Relaxed structures: V2WMo

Hydrostatic pressure was applied to V2WMo. The atoms and the lattice relaxed at each pressure.

V2WMo (Fm-3m), relaxed in LDA (GPAW):
{"group": "Fm-3m", "cell": {"a": 6.036}, "sites": [["Mo", "4b", 0, 0, 0.5], ["V", "8c", 0.25, 0.25, 0.25], ["W", "4a", 0, 0, 0]]}

V2WMo (Fm-3m), relaxed in LAK (VASP):
{"group": "Fm-3m", "cell": {"a": 6.199}, "sites": [["Mo", "4b", 0, 0, 0.5], ["V", "8c", 0.25, 0.25, 0.25], ["W", "4a", 0, 0, 0]]}

V2WMo (Fm-3m), relaxed in HSEsol (our DFT code):
{"group": "Fm-3m", "cell": {"a": 6.056}, "sites": [["Mo", "4b", 0, 0, 0.5], ["V", "8c", 0.25, 0.25, 0.25], ["W", "4a", 0, 0, 0]]}

V2WMo (Fm-3m), at 1.5 GPa, relaxed in r2SCAN (our DFT code):
{"group": "Fm-3m", "cell": {"a": 6.11}, "sites": [["Mo", "4b", 0, 0, 0.5], ["V", "8c", 0.25, 0.25, 0.25], ["W", "4a", 0, 0, 0]]}

V2WMo (Fm-3m), at 1.5 GPa, relaxed in PBEsol (our DFT code):
{"group": "Fm-3m", "cell": {"a": 6.072}, "sites": [["Mo", "4b", 0, 0, 0.5], ["V", "8c", 0.25, 0.25, 0.25], ["W", "4a", 0, 0, 0]]}

V2WMo (Fm-3m), at 1.5 GPa, relaxed in LDA (GPAW):
{"group": "Fm-3m", "cell": {"a": 6.024}, "sites": [["Mo", "4b", 0, 0, 0.5], ["V", "8c", 0.25, 0.25, 0.25], ["W", "4a", 0, 0, 0]]}

V2WMo (Fm-3m), at 1.5 GPa, relaxed in LAK (VASP):
{"group": "Fm-3m", "cell": {"a": 6.184}, "sites": [["Mo", "4b", 0, 0, 0.5], ["V", "8c", 0.25, 0.25, 0.25], ["W", "4a", 0, 0, 0]]}

V2WMo (Fm-3m), at 1.5 GPa, relaxed in HSE06 (our DFT code):
{"group": "Fm-3m", "cell": {"a": 6.087}, "sites": [["Mo", "4b", 0, 0, 0.5], ["V", "8c", 0.25, 0.25, 0.25], ["W", "4a", 0, 0, 0]]}

V2WMo (Fm-3m), at 1.5 GPa, relaxed in HSEsol (our DFT code):
{"group": "Fm-3m", "cell": {"a": 6.045}, "sites": [["Mo", "4b", 0, 0, 0.5], ["V", "8c", 0.25, 0.25, 0.25], ["W", "4a", 0, 0, 0]]}

V2WMo (Fm-3m), at 3 GPa, relaxed in r2SCAN (our DFT code):
{"group": "Fm-3m", "cell": {"a": 6.098}, "sites": [["Mo", "4b", 0, 0, 0.5], ["V", "8c", 0.25, 0.25, 0.25], ["W", "4a", 0, 0, 0]]}

V2WMo (Fm-3m), at 3 GPa, relaxed in PBEsol (our DFT code):
{"group": "Fm-3m", "cell": {"a": 6.061}, "sites": [["Mo", "4b", 0, 0, 0.5], ["V", "8c", 0.25, 0.25, 0.25], ["W", "4a", 0, 0, 0]]}

V2WMo (Fm-3m), at 3 GPa, relaxed in LDA (GPAW):
{"group": "Fm-3m", "cell": {"a": 6.013}, "sites": [["Mo", "4b", 0, 0, 0.5], ["V", "8c", 0.25, 0.25, 0.25], ["W", "4a", 0, 0, 0]]}

V2WMo (Fm-3m), at 3 GPa, relaxed in LAK (VASP):
{"group": "Fm-3m", "cell": {"a": 6.17}, "sites": [["Mo", "4b", 0, 0, 0.5], ["V", "8c", 0.25, 0.25, 0.25], ["W", "4a", 0, 0, 0]]}

V2WMo (Fm-3m), at 3 GPa, relaxed in HSE06 (our DFT code):
{"group": "Fm-3m", "cell": {"a": 6.075}, "sites": [["Mo", "4b", 0, 0, 0.5], ["V", "8c", 0.25, 0.25, 0.25], ["W", "4a", 0, 0, 0]]}

V2WMo (Fm-3m), at 3 GPa, relaxed in HSEsol (our DFT code):
{"group": "Fm-3m", "cell": {"a": 6.035}, "sites": [["Mo", "4b", 0, 0, 0.5], ["V", "8c", 0.25, 0.25, 0.25], ["W", "4a", 0, 0, 0]]}

V2WMo (Fm-3m), at 6 GPa, relaxed in r2SCAN (our DFT code):
{"group": "Fm-3m", "cell": {"a": 6.075}, "sites": [["Mo", "4b", 0, 0, 0.5], ["V", "8c", 0.25, 0.25, 0.25], ["W", "4a", 0, 0, 0]]}

V2WMo (Fm-3m), at 6 GPa, relaxed in PBEsol (our DFT code):
{"group": "Fm-3m", "cell": {"a": 6.038}, "sites": [["Mo", "4b", 0, 0, 0.5], ["V", "8c", 0.25, 0.25, 0.25], ["W", "4a", 0, 0, 0]]}

V2WMo (Fm-3m), at 6 GPa, relaxed in LDA (GPAW):
{"group": "Fm-3m", "cell": {"a": 5.992}, "sites": [["Mo", "4b", 0, 0, 0.5], ["V", "8c", 0.25, 0.25, 0.25], ["W", "4a", 0, 0, 0]]}

V2WMo (Fm-3m), at 6 GPa, relaxed in LAK (VASP):
{"group": "Fm-3m", "cell": {"a": 6.144}, "sites": [["Mo", "4b", 0, 0, 0.5], ["V", "8c", 0.25, 0.25, 0.25], ["W", "4a", 0, 0, 0]]}

V2WMo (Fm-3m), at 6 GPa, relaxed in HSE06 (our DFT code):
{"group": "Fm-3m", "cell": {"a": 6.054}, "sites": [["Mo", "4b", 0, 0, 0.5], ["V", "8c", 0.25, 0.25, 0.25], ["W", "4a", 0, 0, 0]]}

V2WMo (Fm-3m), at 6 GPa, relaxed in HSEsol (our DFT code):
{"group": "Fm-3m", "cell": {"a": 6.014}, "sites": [["Mo", "4b", 0, 0, 0.5], ["V", "8c", 0.25, 0.25, 0.25], ["W", "4a", 0, 0, 0]]}
